Relaxed structures: SiO2

Biaxial strain was applied to SiO2 in the (0001) plane. Positive strain is tensile. The atoms and the rest of the lattice relaxed, so that the only stress is the imposed one.

SiO2 (P63/mmc), -1% biaxial strain in the (0001) plane, relaxed in PBEsol (VASP):
{"group": "P6_3/mmc", "cell": {"a": 5.207, "c": 8.648}, "sites": [["O", "2c", "1/3", "2/3", 0.25], ["O", "6g", 0, 0.5, 0], ["Si", "4f", "1/3", "2/3", 0.0639]]}

SiO2 (P63/mmc), +1% biaxial strain in the (0001) plane, relaxed in PBEsol (VASP):
{"group": "P6_3/mmc", "cell": {"a": 5.312, "c": 8.52}, "sites": [["O", "2c", "1/3", "2/3", 0.25], ["O", "6g", 0, 0.5, 0], ["Si", "4f", "1/3", "2/3", 0.061]]}

SiO2 (P63/mmc), +2% biaxial strain in the (0001) plane, relaxed in PBEsol (VASP):
{"group": "P6_3/mmc", "cell": {"a": 5.364, "c": 8.46}, "sites": [["O", "2c", "1/3", "2/3", 0.25], ["O", "6g", 0, 0.5, 0], ["Si", "4f", "1/3", "2/3", 0.0596]]}

SiO2 (P63/mmc), +2% biaxial strain in the (0001) plane, other dimensions held, relaxed in PBEsol (VASP):
{"group": "P6_3/mmc", "cell": {"a": 5.364, "c": 8.583}, "sites": [["O", "2c", "1/3", "2/3", 0.25], ["O", "6g", 0, 0.5, 0], ["Si", "4f", "1/3", "2/3", 0.0609]]}
